Mg3Co2Ga (Fd-3m)

The starting structure is that of Mg3Ni2Ga (Fd-3m), with Ni replaced by Co.

Method
VASP relaxed the atoms and the lattice in PBE, with PBE PAW potentials (Mg, Co, Ga_d), a 520 eV cutoff, Gaussian smearing of 0.1 eV and 4×4×4 k-points along the computed cell's own vectors. The spins are collinear and spin–orbit coupling is left out, so no moment has an orbital part. An atom's moment is the part within a sphere round it, so the atoms' moments needn't add up to the cell's. In a test, a search of spin orders like the one below ended with antiparallel spins for three in four known antiferromagnets, and with parallel ones for seven in eight ferromagnets.

Computing times, on virtual CPUs of a shared Intel Xeon server
Method | k-points | Work | Runs | Total CPU time
PBE (VASP) | 4×4×4 | 1 cell of 24 atoms, relaxed | 6 | 2.3 h
A total includes any relaxation, mostly from another method's geometry, and further runs for band edges, spin states, other properties or references, whose cells and meshes can differ.

The PBE formation energy is against the pure elements, each relaxed by the same method, and has no fitted corrections. In a test on known compounds, such values lay typically 0.05 eV per atom from measured enthalpies, and over 0.18 in one case of ten. It doesn't show whether the crystal is stable against other compounds.

Results
Property | Method and value
Net spin moment of the 24-atom cell | PBE gives 0.00 μB
Formation energy | PBE gives −0.139 eV/atom
Volume | PBE gives 15.79 Å³ per atom

In PBE the state given has antiparallel spins that cancel, and no gap or one of under 0.1 eV. Its spins started with sizes of 2.5 μB on Co. The crystal was first relaxed from a start with parallel spins, and two other patterns of signs were then tried at that geometry. The lower lay 2 meV per atom of Co below the first state, so it was relaxed in its turn and is the one given. The first had no atom with a moment of 0.1 μB or more, with a net moment of 0.01 μB for this cell. So small a difference leaves the true order open. The relaxation kept the symmetry of the atoms and their starting spins. Any distortions of under 0.02 Å were then averaged out.

Structure
The crystal is cubic (Fd-3m). Its 24-atom cell in extended XYZ format, in Å:
24
Lattice="0 5.7439 5.7439 5.7439 0 5.7439 5.7439 5.7439 0" pbc="T T T"
Mg 0.613 2.872 2.872
Mg 5.744 9.229 5.744
Mg 5.131 2.872 2.872
Mg 5.744 2.259 5.744
Mg 2.872 0.613 2.872
Mg 5.744 5.744 9.229
Mg 2.872 5.131 2.872
Mg 5.744 5.744 2.259
Mg 2.259 5.744 5.744
Mg 2.872 2.872 0.613
Mg 9.229 5.744 5.744
Mg 2.872 2.872 5.131
Co 9.524 9.524 9.524
Co 4.836 6.652 6.652
Co 7.707 7.707 9.524
Co 6.652 4.836 6.652
Co 9.524 7.707 7.707
Co 4.836 4.836 4.836
Co 7.707 9.524 7.707
Co 6.652 6.652 4.836
Ga 7.18 7.18 7.18
Ga 7.18 4.308 4.308
Ga 4.308 4.308 7.18
Ga 4.308 7.18 4.308

Spin moments in μB, in the same order of atoms:
PBE: 0.00 0.00 0.00 0.00 0.00 0.00 0.00 0.00 0.00 0.00 0.00 0.00 0.39 0.39 −0.39 −0.39 0.39 0.39 −0.39 −0.39 0.00 0.00 0.00 0.00